Relaxed structures: Ni6SbTe2

In Ni6SbTe2, every Te atom was replaced by S or Se. Each began in the structure of Ni6SbTe2, and the atoms and the lattice relaxed within its symmetry.

Ni6SbTe2 (I4mm), relaxed in WC (SIESTA):
{"group": "I4mm", "cell": {"a": 3.787, "c": 19.017}, "sites": [["Ni", "2a", 0, 0, 0.0011], ["Ni", "2a", 0, 0, 0.3125], ["Ni", "4b", 0, 0.5, 0.0943], ["Ni", "4b", 0, 0.5, 0.4068], ["Sb", "2a", 0, 0, 0.5002], ["Te", "2a", 0, 0, 0.1804], ["Te", "2a", 0, 0, 0.8134]]}

Ni6SbS2 (I4mm), relaxed in PBEsol (VASP):
{"group": "I4mm", "cell": {"a": 3.608, "c": 17.819}, "sites": [["Ni", "2a", 0, 0, 0.0033], ["Ni", "2a", 0, 0, 0.296], ["Ni", "4b", 0, 0.5, 0.1093], ["Ni", "4b", 0, 0.5, 0.3956], ["S", "2a", 0, 0, 0.1783], ["S", "2a", 0, 0, 0.8205], ["Sb", "2a", 0, 0, 0.5019]]}

Ni6SbS2 (I4mm), relaxed in r2SCAN (VASP):
{"group": "I4mm", "cell": {"a": 3.633, "c": 17.867}, "sites": [["Ni", "2a", 0, 0, 0.0034], ["Ni", "2a", 0, 0, 0.2957], ["Ni", "4b", 0, 0.5, 0.1086], ["Ni", "4b", 0, 0.5, 0.3963], ["S", "2a", 0, 0, 0.1774], ["S", "2a", 0, 0, 0.8218], ["Sb", "2a", 0, 0, 0.5018]]}

Ni6SbS2 (I4mm), relaxed in WC (SIESTA):
{"group": "I4mm", "cell": {"a": 3.617, "c": 18.022}, "sites": [["Ni", "2a", 0, 0, 0.0038], ["Ni", "2a", 0, 0, 0.2963], ["Ni", "4b", 0, 0.5, 0.1096], ["Ni", "4b", 0, 0.5, 0.3953], ["S", "2a", 0, 0, 0.179], ["S", "2a", 0, 0, 0.8191], ["Sb", "2a", 0, 0, 0.5019]]}

Ni6SbSe2 (I4mm), relaxed in PBEsol (VASP):
{"group": "I4mm", "cell": {"a": 3.665, "c": 18.299}, "sites": [["Ni", "2a", 0, 0, 0.0025], ["Ni", "2a", 0, 0, 0.3029], ["Ni", "4b", 0, 0.5, 0.1026], ["Ni", "4b", 0, 0.5, 0.401], ["Sb", "2a", 0, 0, 0.5011], ["Se", "2a", 0, 0, 0.1795], ["Se", "2a", 0, 0, 0.8167]]}

Ni6SbSe2 (I4mm), relaxed in r2SCAN (VASP):
{"group": "I4mm", "cell": {"a": 3.697, "c": 18.323}, "sites": [["Ni", "2a", 0, 0, 0.0026], ["Ni", "2a", 0, 0, 0.3026], ["Ni", "4b", 0, 0.5, 0.1018], ["Ni", "4b", 0, 0.5, 0.4017], ["Sb", "2a", 0, 0, 0.501], ["Se", "2a", 0, 0, 0.1782], ["Se", "2a", 0, 0, 0.8184]]}

Ni6SbSe2 (I4mm), relaxed in WC (SIESTA):
{"group": "I4mm", "cell": {"a": 3.69, "c": 18.497}, "sites": [["Ni", "2a", 0, 0, 0.0021], ["Ni", "2a", 0, 0, 0.3045], ["Ni", "4b", 0, 0.5, 0.102], ["Ni", "4b", 0, 0.5, 0.4014], ["Sb", "2a", 0, 0, 0.5012], ["Se", "2a", 0, 0, 0.1803], ["Se", "2a", 0, 0, 0.8149]]}

Ni6SbSe2 (I4mm), held on the lattice of Ni6SbTe2, relaxed in PBEsol (VASP):
{"group": "I4mm", "cell": {"a": 3.763, "c": 18.835}, "sites": [["Ni", "2a", 0, 0, 0.0023], ["Ni", "2a", 0, 0, 0.3026], ["Ni", "4b", 0, 0.5, 0.1005], ["Ni", "4b", 0, 0.5, 0.4021], ["Sb", "2a", 0, 0, 0.5009], ["Se", "2a", 0, 0, 0.1762], ["Se", "2a", 0, 0, 0.8225]]}

Ni6SbSe2 (I4mm), held on the lattice of Ni6SbTe2, relaxed in r2SCAN (VASP):
{"group": "I4mm", "cell": {"a": 3.8, "c": 18.888}, "sites": [["Ni", "2a", 0, 0, 0.0024], ["Ni", "2a", 0, 0, 0.3025], ["Ni", "4b", 0, 0.5, 0.0993], ["Ni", "4b", 0, 0.5, 0.4033], ["Sb", "2a", 0, 0, 0.5009], ["Se", "2a", 0, 0, 0.1744], ["Se", "2a", 0, 0, 0.8246]]}

Ni6SbSe2 (I4mm), held on the lattice of Ni6SbTe2, relaxed in WC (SIESTA):
{"group": "I4mm", "cell": {"a": 3.788, "c": 19.014}, "sites": [["Ni", "2a", 0, 0, 0.002], ["Ni", "2a", 0, 0, 0.304], ["Ni", "4b", 0, 0.5, 0.0999], ["Ni", "4b", 0, 0.5, 0.4028], ["Sb", "2a", 0, 0, 0.5012], ["Se", "2a", 0, 0, 0.1772], ["Se", "2a", 0, 0, 0.8202]]}
